Relaxed structures: TiRhCu2

A uniaxial stress strained TiRhCu2 along [100]. Positive strain is tensile. Indices refer to the conventional cell of the ordered crystal (I4/mmm). On the tetragonal axes of the simpler crystal in which Ti and Rh aren't told apart, [100] is of the type <110>. The atoms and the rest of the lattice relaxed, so that the only stress is the imposed one.

TiRhCu2 (I4/mmm), relaxed in r2SCAN (VASP):
{"group": "I4/mmm", "cell": {"a": 3.576, "c": 8.149}, "sites": [["Cu", "4d", 0, 0.5, 0.25], ["Rh", "2b", 0, 0, 0.5], ["Ti", "2a", 0, 0, 0]]}

TiRhCu2 (I4/mmm), relaxed in PBEsol (Quantum ESPRESSO):
{"group": "I4/mmm", "cell": {"a": 3.561, "c": 8.052}, "sites": [["Cu", "4d", 0, 0.5, 0.25], ["Rh", "2b", 0, 0, 0.5], ["Ti", "2a", 0, 0, 0]]}

TiRhCu2 (I4/mmm), relaxed in BLYP (VASP):
{"group": "I4/mmm", "cell": {"a": 3.657, "c": 8.408}, "sites": [["Cu", "4d", 0, 0.5, 0.25], ["Rh", "2b", 0, 0, 0.5], ["Ti", "2a", 0, 0, 0]]}

TiRhCu2 (I4/mmm), -3% uniaxial strain along [100], relaxed in r2SCAN (VASP):
{"group": "Immm", "cell": {"a": 3.469, "b": 3.637, "c": 8.221}, "sites": [["Cu", "4j", 0, 0.5, 0.2505], ["Rh", "2c", 0, 0, 0.5], ["Ti", "2a", 0, 0, 0]]}

TiRhCu2 (I4/mmm), -3% uniaxial strain along [100], relaxed in PBEsol (Quantum ESPRESSO):
{"group": "Immm", "cell": {"a": 3.454, "b": 3.619, "c": 8.128}, "sites": [["Cu", "4j", 0, 0.5, 0.2505], ["Rh", "2c", 0, 0, 0.5], ["Ti", "2a", 0, 0, 0]]}

TiRhCu2 (I4/mmm), -3% uniaxial strain along [100], relaxed in BLYP (VASP):
{"group": "Immm", "cell": {"a": 3.548, "b": 3.719, "c": 8.486}, "sites": [["Cu", "4j", 0, 0.5, 0.2504], ["Rh", "2c", 0, 0, 0.5], ["Ti", "2a", 0, 0, 0]]}

TiRhCu2 (I4/mmm), -1.5% uniaxial strain along [100], relaxed in r2SCAN (VASP):
{"group": "Immm", "cell": {"a": 3.522, "b": 3.605, "c": 8.186}, "sites": [["Cu", "4j", 0, 0.5, 0.2503], ["Rh", "2c", 0, 0, 0.5], ["Ti", "2a", 0, 0, 0]]}

TiRhCu2 (I4/mmm), -1.5% uniaxial strain along [100], relaxed in PBEsol (Quantum ESPRESSO):
{"group": "Immm", "cell": {"a": 3.507, "b": 3.589, "c": 8.09}, "sites": [["Cu", "4j", 0, 0.5, 0.2503], ["Rh", "2c", 0, 0, 0.5], ["Ti", "2a", 0, 0, 0]]}

TiRhCu2 (I4/mmm), -1.5% uniaxial strain along [100], relaxed in BLYP (VASP):
{"group": "Immm", "cell": {"a": 3.603, "b": 3.687, "c": 8.445}, "sites": [["Cu", "4j", 0, 0.5, 0.2502], ["Rh", "2c", 0, 0, 0.5], ["Ti", "2a", 0, 0, 0]]}

TiRhCu2 (I4/mmm), +1.5% uniaxial strain along [100], relaxed in r2SCAN (VASP):
{"group": "Immm", "cell": {"a": 3.546, "b": 3.63, "c": 8.118}, "sites": [["Cu", "4j", 0, 0.5, 0.2503], ["Rh", "2c", 0, 0, 0.5], ["Ti", "2a", 0, 0, 0]]}

TiRhCu2 (I4/mmm), +1.5% uniaxial strain along [100], relaxed in PBEsol (Quantum ESPRESSO):
{"group": "Immm", "cell": {"a": 3.534, "b": 3.614, "c": 8.018}, "sites": [["Cu", "4j", 0, 0.5, 0.2503], ["Rh", "2c", 0, 0, 0.5], ["Ti", "2a", 0, 0, 0]]}

TiRhCu2 (I4/mmm), +1.5% uniaxial strain along [100], relaxed in BLYP (VASP):
{"group": "Immm", "cell": {"a": 3.626, "b": 3.712, "c": 8.378}, "sites": [["Cu", "4j", 0, 0.5, 0.2503], ["Rh", "2c", 0, 0, 0.5], ["Ti", "2a", 0, 0, 0]]}

TiRhCu2 (I4/mmm), +3% uniaxial strain along [100], relaxed in r2SCAN (VASP):
{"group": "Immm", "cell": {"a": 3.516, "b": 3.683, "c": 8.095}, "sites": [["Cu", "4j", 0, 0.5, 0.2506], ["Rh", "2c", 0, 0, 0.5], ["Ti", "2a", 0, 0, 0]]}

TiRhCu2 (I4/mmm), +3% uniaxial strain along [100], relaxed in PBEsol (Quantum ESPRESSO):
{"group": "Immm", "cell": {"a": 3.504, "b": 3.667, "c": 7.995}, "sites": [["Cu", "4j", 0, 0.5, 0.2506], ["Rh", "2c", 0, 0, 0.5], ["Ti", "2a", 0, 0, 0]]}

TiRhCu2 (I4/mmm), +3% uniaxial strain along [100], relaxed in BLYP (VASP):
{"group": "Immm", "cell": {"a": 3.594, "b": 3.767, "c": 8.358}, "sites": [["Cu", "4j", 0, 0.5, 0.2505], ["Rh", "2c", 0, 0, 0.5], ["Ti", "2a", 0, 0, 0]]}

TiRhCu2 (I4/mmm), +3% uniaxial strain along [100], other dimensions held, relaxed in r2SCAN (VASP):
{"group": "Immm", "cell": {"a": 3.576, "b": 3.683, "c": 8.148}, "sites": [["Cu", "4j", 0, 0.5, 0.2504], ["Rh", "2c", 0, 0, 0.5], ["Ti", "2a", 0, 0, 0]]}

TiRhCu2 (I4/mmm), +3% uniaxial strain along [100], other dimensions held, relaxed in PBEsol (Quantum ESPRESSO):
{"group": "Immm", "cell": {"a": 3.56, "b": 3.667, "c": 8.052}, "sites": [["Cu", "4j", 0, 0.5, 0.2504], ["Rh", "2c", 0, 0, 0.5], ["Ti", "2a", 0, 0, 0]]}

TiRhCu2 (I4/mmm), +3% uniaxial strain along [100], other dimensions held, relaxed in BLYP (VASP):
{"group": "Immm", "cell": {"a": 3.657, "b": 3.767, "c": 8.407}, "sites": [["Cu", "4j", 0, 0.5, 0.2503], ["Rh", "2c", 0, 0, 0.5], ["Ti", "2a", 0, 0, 0]]}
